Relaxed structures: Cd2ReC2

In Cd2ReC2, every Re atom was replaced by Nb or W. Each began in the structure of Cd2ReC2, and the atoms and the lattice relaxed within its symmetry.

Cd2ReC2 (Imm2), unstable to distortion according to a learned potential, relaxed in PBEsol (VASP):
{"group": "Imm2", "cell": {"a": 2.919, "b": 8.571, "c": 7.373}, "sites": [["C", "4d", 0, 0.3477, 0.3558], ["Cd", "4d", 0, 0.2899, 0.6768], ["Re", "2a", 0, 0, 0.9348]]}

Cd2WC2 (Imm2), unstable to distortion according to a learned potential, relaxed in PBEsol (VASP):
{"group": "Imm2", "cell": {"a": 3.053, "b": 8.326, "c": 7.227}, "sites": [["C", "4d", 0, 0.3444, 0.3553], ["Cd", "4d", 0, 0.2914, 0.6811], ["W", "2a", 0, 0, 0.9271]]}

Cd2NbC2 (Imm2), held on the lattice of Cd2ReC2, relaxed in PBEsol (VASP):
{"group": "Imm2", "cell": {"a": 2.919, "b": 8.571, "c": 7.373}, "sites": [["C", "4d", 0, 0.3299, 0.3587], ["Cd", "4d", 0, 0.3034, 0.6843], ["Nb", "2a", 0, 0, 0.914]]}
